Relaxed structures: Ga2AlNP2

Films of Ga2AlNP2 with (11-20) faces were cut to different thicknesses. Each has the bulk's composition, and bare surfaces. Indices refer to the conventional cell of the ordered crystal (P3m1). The in-plane lattice was held at the bulk's, and all atoms relaxed.

The (11-20) surface of Ga2AlNP2 (P3m1), 3.6 Å film, relaxed in PBEsol (VASP):
12
Lattice="9.0032 0 0 0 6.304 0 0 0 14.8193" pbc="T T F"
P 8.147 1.501 6.147
P 5.081 5.224 6.137
Al 6.146 0.749 7.149
N 2.102 3.327 7.192
Ga 3.028 4.942 7.18
Ga 0.255 3.169 7.34
Ga 0.255 0.017 7.479
N 2.102 0.175 7.627
Ga 3.028 1.79 7.639
Al 6.146 3.901 7.67
P 5.081 2.072 8.682
P 8.147 4.653 8.672

The (11-20) surface of Ga2AlNP2 (P3m1), 5.5 Å film, relaxed in PBEsol (VASP):
18
Lattice="9.0032 0 0 0 6.304 0 0 0 16.6385" pbc="T T F"
P 5.063 5.188 6.148
P 8.474 0.989 6.151
Al 6.183 0.848 6.691
Ga 0.3 3.043 6.757
N 2.142 3.335 6.815
Ga 2.877 5.081 6.945
N 2.18 0.116 8.319
Ga 0.19 0.195 8.319
Ga 2.757 2.16 8.319
P 5.137 2.17 8.319
Al 5.779 4.433 8.319
P 8.155 4.391 8.319
Ga 2.877 5.081 9.693
N 2.142 3.335 9.824
Al 6.183 0.848 9.948
Ga 0.3 3.043 9.881
P 8.474 0.989 10.488
P 5.063 5.188 10.49

The (11-20) surface of Ga2AlNP2 (P3m1), 7.3 Å film, relaxed in PBEsol (VASP):
24
Lattice="9.0032 0 0 0 6.304 0 0 0 18.4578" pbc="T T F"
P 8.465 1.019 6.073
P 5.05 5.18 6.102
Al 6.2 0.795 6.744
Ga 0.312 3.01 6.848
N 2.143 3.339 7.011
Ga 2.949 5.061 7.139
Al 5.894 4.312 8.123
Ga 0.21 0.148 8.16
N 2.178 0.088 8.347
Ga 2.759 2.096 8.328
P 5.119 2.12 8.318
P 8.239 4.351 8.356
P 8.239 1.199 10.102
N 2.178 3.24 10.11
Ga 2.759 5.248 10.129
P 5.119 5.272 10.139
Al 5.894 1.16 10.335
Ga 0.21 3.3 10.298
Ga 2.949 1.909 11.318
N 2.143 0.187 11.446
Ga 0.312 6.162 11.609
Al 6.2 3.947 11.714
P 5.05 2.028 12.356
P 8.465 4.171 12.385
